Relaxed structures: NbW4

In NbW4, every W atom was replaced by Ta or Re. Each began in the structure of NbW4, and the atoms and the lattice relaxed within its symmetry.

NbW4 (I4/mmm), relaxed in MS-B86bl (VASP):
{"group": "I4/mmm", "cell": {"a": 3.178, "c": 15.966}, "sites": [["Nb", "2b", 0, 0, 0.5], ["W", "4e", 0, 0, 0.1027], ["W", "4e", 0, 0, 0.3001]]}

NbW4 (I4/mmm), relaxed in r2SCAN+SOC (our DFT code):
{"group": "I4/mmm", "cell": {"a": 3.187, "c": 16.016}, "sites": [["Nb", "2b", 0, 0, 0.5], ["W", "4e", 0, 0, 0.1029], ["W", "4e", 0, 0, 0.3001]]}

NbTa4 (I4/mmm), relaxed in PBEsol (our DFT code):
{"group": "I4/mmm", "cell": {"a": 3.279, "c": 16.387}, "sites": [["Nb", "2b", 0, 0, 0.5], ["Ta", "4e", 0, 0, 0.0995], ["Ta", "4e", 0, 0, 0.3]]}

NbTa4 (I4/mmm), relaxed in MS-B86bl (VASP):
{"group": "I4/mmm", "cell": {"a": 3.289, "c": 16.431}, "sites": [["Nb", "2b", 0, 0, 0.5], ["Ta", "4e", 0, 0, 0.0998], ["Ta", "4e", 0, 0, 0.3]]}

NbTa4 (I4/mmm), relaxed in r2SCAN+SOC (our DFT code):
{"group": "I4/mmm", "cell": {"a": 3.302, "c": 16.524}, "sites": [["Nb", "2b", 0, 0, 0.5], ["Ta", "4e", 0, 0, 0.0994], ["Ta", "4e", 0, 0, 0.3]]}

NbRe4 (I4/mmm), unstable to distortion according to a learned potential, relaxed in PBEsol (our DFT code):
{"group": "I4/mmm", "cell": {"a": 3.105, "c": 15.711}, "sites": [["Nb", "2b", 0, 0, 0.5], ["Re", "4e", 0, 0, 0.1006], ["Re", "4e", 0, 0, 0.3005]]}

NbRe4 (I4/mmm), unstable to distortion according to a learned potential, relaxed in MS-B86bl (VASP):
{"group": "I4/mmm", "cell": {"a": 3.107, "c": 15.72}, "sites": [["Nb", "2b", 0, 0, 0.5], ["Re", "4e", 0, 0, 0.1012], ["Re", "4e", 0, 0, 0.3003]]}

NbRe4 (I4/mmm), unstable to distortion according to a learned potential, relaxed in r2SCAN+SOC (our DFT code):
{"group": "I4/mmm", "cell": {"a": 3.123, "c": 15.766}, "sites": [["Nb", "2b", 0, 0, 0.5], ["Re", "4e", 0, 0, 0.1015], ["Re", "4e", 0, 0, 0.3001]]}

NbTa4 (I4/mmm), held on the lattice of NbW4, relaxed in r2SCAN (our DFT code):
{"group": "I4/mmm", "cell": {"a": 3.187, "c": 16.014}, "sites": [["Nb", "2b", 0, 0, 0.5], ["Ta", "4e", 0, 0, 0.0993], ["Ta", "4e", 0, 0, 0.3001]]}

NbTa4 (I4/mmm), held on the lattice of NbW4, relaxed in PBEsol (our DFT code):
{"group": "I4/mmm", "cell": {"a": 3.17, "c": 15.925}, "sites": [["Nb", "2b", 0, 0, 0.5], ["Ta", "4e", 0, 0, 0.0992], ["Ta", "4e", 0, 0, 0.3001]]}

NbTa4 (I4/mmm), held on the lattice of NbW4, relaxed in MS-B86bl (VASP):
{"group": "I4/mmm", "cell": {"a": 3.178, "c": 15.966}, "sites": [["Nb", "2b", 0, 0, 0.5], ["Ta", "4e", 0, 0, 0.0995], ["Ta", "4e", 0, 0, 0.3]]}

NbTa4 (I4/mmm), held on the lattice of NbW4, relaxed in r2SCAN+SOC (our DFT code):
{"group": "I4/mmm", "cell": {"a": 3.188, "c": 16.016}, "sites": [["Nb", "2b", 0, 0, 0.5], ["Ta", "4e", 0, 0, 0.0992], ["Ta", "4e", 0, 0, 0.3001]]}
